Relaxed structures: Y3RhPd2InSn2

One point defect at a time was put into Y3RhPd2InSn2: Pd-on-Y antisite (site 1 of 2); Pd vacancy; Pd interstitial. The perfect cell has 27 atoms. Its lattice was held, and the atoms relaxed.

Y3RhPd2InSn2 (Cm), relaxed in r2SCAN:
{"group": "Cm", "cell": {"a": 7.699, "b": 13.395, "c": 3.739, "beta": 90.0}, "sites": [["In", "2a", 0.3312, 0, 0.5001], ["Pd", "4b", 0.0907, 0.1675, 0.4999], ["Rh", "2a", 0.1026, 0.5, 0.0001], ["Sn", "4b", 0.2211, 0.3694, 0.5], ["Y", "2a", 0.4969, 0.5, 0.9998], ["Y", "4b", 0.3905, 0.1996, 0.0001]]}

A neutral Pd-on-Y antisite (site 1 of 2) in Y3RhPd2InSn2 (Cm), 27-atom cell, relaxed in r2SCAN:
27
Lattice="-3.7388 0 7.6987 -3.7388 -6.6976 -3.8493 3.7388 -6.6976 3.8493" pbc="T T T"
Pd -3.721 -6.698 -3.709
Sn -1.99 -8.364 -1.718
Sn -1.99 -5.031 -1.718
Rh -3.914 -6.698 -0.755
Y -3.788 -9.333 0.848
Y 0.016 -9.292 0.82
Y -3.788 -4.062 0.848
Y 0.016 -4.103 0.82
In -1.934 -6.698 1.265
In -5.813 -6.698 1.489
Sn -1.832 -11.616 2.028
Sn -1.832 -1.779 2.028
Pd 1.926 -8.976 3.121
Pd -1.856 -8.896 3.138
Pd -1.856 -4.499 3.138
Pd 1.926 -4.419 3.121
Y 0.083 -6.698 3.805
Y -3.789 -6.698 3.943
Y -3.721 -10.631 4.658
Y -3.721 -2.764 4.658
Sn -1.8 -8.402 6.005
Sn -1.8 -4.993 6.005
Rh -3.719 -6.698 6.912
Rh 0.149 -6.698 6.879
Pd -1.945 -11.127 7.021
Pd -1.945 -2.268 7.021
In -1.575 -6.698 9.118

A neutral Pd vacancy in Y3RhPd2InSn2 (Cm), 27-atom cell, relaxed in r2SCAN:
26
Lattice="-3.7388 0 7.6987 -3.7388 -6.6976 -3.8493 3.7388 -6.6976 3.8493" pbc="T T T"
Sn -1.883 -4.85 -1.774
Sn -1.883 -8.557 -1.739
Rh -3.527 -6.698 -0.774
Y -0.049 -9.375 0.825
Y -0.053 -4.023 0.811
Y -3.719 -9.452 0.874
Y -3.708 -3.962 0.862
In -5.501 -6.685 1.242
In -1.874 -6.694 1.398
Sn -1.777 -11.726 2.184
Sn -1.775 -1.697 2.188
Pd 1.854 -8.877 3.142
Pd -1.863 -8.962 3.161
Pd -1.894 -4.446 3.174
Y -7.436 -6.704 3.816
Y -3.767 -6.715 3.907
Y -0.017 -6.705 3.942
Y -3.716 -10.759 4.655
Y -3.727 -2.605 4.682
Sn -1.945 -4.984 6.019
Sn -1.948 -8.418 6.05
Rh -3.947 -6.682 6.899
Rh 0.005 -6.706 6.923
Pd -1.841 -11.146 6.968
Pd -1.863 -2.261 6.98
In -1.966 -6.694 8.926

A neutral Pd interstitial in Y3RhPd2InSn2 (Cm), 27-atom cell, relaxed in r2SCAN:
28
Lattice="-3.7388 0 7.6987 -3.7388 -6.6976 -3.8493 3.7388 -6.6976 3.8493" pbc="T T T"
Sn -1.971 -8.402 -1.688
Sn -2.197 -4.913 -1.45
Rh -3.962 -6.763 -0.684
Y -0.026 -13.357 0.076
Y 0.017 -9.266 0.734
Y -3.742 -9.382 0.803
Y -0.002 -4.054 0.768
Y -3.779 -4.085 1.081
In -1.852 -6.703 1.242
In -5.663 -6.638 1.414
Sn -1.789 -11.546 2.112
Sn -1.835 -1.833 2.063
Pd 1.799 -8.895 3.135
Pd -1.743 -4.473 3.118
Pd 1.879 -4.414 3.131
Pd -1.637 -8.993 3.152
Y -3.671 -7.206 3.69
Y 0.055 -6.651 3.849
Y -3.724 -10.655 4.71
Y -3.72 -2.416 4.669
Pd -3.847 -4.965 4.793
Sn -1.774 -8.357 5.996
Sn -1.664 -4.984 6.136
Rh -3.736 -6.748 6.913
Rh 0.234 -6.682 6.9
Pd -2.059 -11.065 6.956
Pd -1.969 -2.281 6.979
In -1.834 -6.616 8.962
